Relaxed structures: CaTlBr3

Sheets with different numbers of layers were taken from layered CaTlBr3, stacked as in the bulk. Each sheet stands free in vacuum, and its atoms and in-plane lattice relaxed.

CaTlBr3 (P21/m), relaxed in r2SCAN+rVV10:
{"group": "P2_1/m", "cell": {"a": 8.675, "b": 4.279, "c": 9.079, "beta": 95.75}, "sites": [["Br", "2e", 0.0701, 0.75, 0.3311], ["Br", "2e", 0.2902, 0.75, 0.9507], ["Br", "2e", 0.3659, 0.25, 0.5995], ["Ca", "2e", 0.1603, 0.75, 0.6555], ["Tl", "2e", 0.3753, 0.25, 0.2051]]}

CaTlBr3 (P21/m), relaxed in rVV10:
{"group": "P2_1/m", "cell": {"a": 8.667, "b": 4.319, "c": 9.132, "beta": 95.17}, "sites": [["Br", "2e", 0.073, 0.75, 0.3306], ["Br", "2e", 0.2825, 0.75, 0.9516], ["Br", "2e", 0.3667, 0.25, 0.5994], ["Ca", "2e", 0.1591, 0.75, 0.6558], ["Tl", "2e", 0.3749, 0.25, 0.2047]]}

A sheet of CaTlBr3 (P21/m), 1 layer, relaxed in r2SCAN+rVV10:
10
Lattice="4.2225 0 0 0 11.8562 0 0 0 17.3312" pbc="T T F"
Tl 3.167 3.305 6.567
Br 1.056 5.975 6.599
Br 3.167 9.585 7.229
Br 1.056 1.3 7.809
Ca 3.167 6.912 8.352
Ca 1.056 10.533 8.979
Br 3.167 4.289 9.522
Br 1.056 7.861 10.103
Br 3.167 11.47 10.732
Tl 1.056 2.284 10.764

A sheet of CaTlBr3 (P21/m), 1 layer, relaxed in rVV10:
10
Lattice="4.257 0 0 0 11.9519 0 0 0 17.3312" pbc="T T F"
Tl 3.193 3.356 6.573
Br 1.064 6.04 6.594
Br 3.193 9.65 7.202
Br 1.064 1.278 7.739
Ca 3.193 6.975 8.371
Ca 1.064 10.611 8.961
Br 3.193 4.356 9.592
Br 1.064 7.936 10.129
Br 3.193 11.547 10.738
Tl 1.064 2.278 10.758

A sheet of CaTlBr3 (P21/m), 2 layers, relaxed in r2SCAN+rVV10:
20
Lattice="4.2619 0 0 0 11.8948 0 0 0 23.8945" pbc="T T F"
Tl 3.196 3.38 6.645
Br 1.065 6.05 6.722
Br 3.196 9.484 7.095
Br 1.065 1.354 7.687
Ca 3.196 6.907 8.45
Ca 1.065 10.608 8.699
Br 3.196 4.33 9.648
Br 1.065 8.025 10.163
Br 3.196 11.464 10.435
Tl 1.065 2.245 10.913
Tl 3.196 8.97 12.982
Br 1.065 11.645 13.459
Br 3.196 3.19 13.732
Br 1.065 6.885 14.247
Ca 3.196 0.606 15.196
Ca 1.065 4.308 15.444
Br 3.196 9.861 16.208
Br 1.065 1.731 16.799
Br 3.196 5.165 17.172
Tl 1.065 7.835 17.25

A sheet of CaTlBr3 (P21/m), 2 layers, relaxed in rVV10:
20
Lattice="4.294 0 0 0 11.9924 0 0 0 23.8945" pbc="T T F"
Tl 3.221 3.396 6.66
Br 1.074 6.082 6.715
Br 3.221 9.522 7.073
Br 1.074 1.308 7.632
Ca 3.221 6.943 8.464
Ca 1.074 10.66 8.684
Br 3.221 4.377 9.713
Br 1.074 8.073 10.188
Br 3.221 11.533 10.433
Tl 1.074 2.243 10.92
Tl 3.221 9.064 12.975
Br 1.074 11.766 13.462
Br 3.221 3.234 13.707
Br 1.074 6.93 14.181
Ca 3.221 0.646 15.21
Ca 1.074 4.364 15.43
Br 3.221 9.998 16.262
Br 1.074 1.784 16.822
Br 3.221 5.225 17.179
Tl 1.074 7.911 17.235
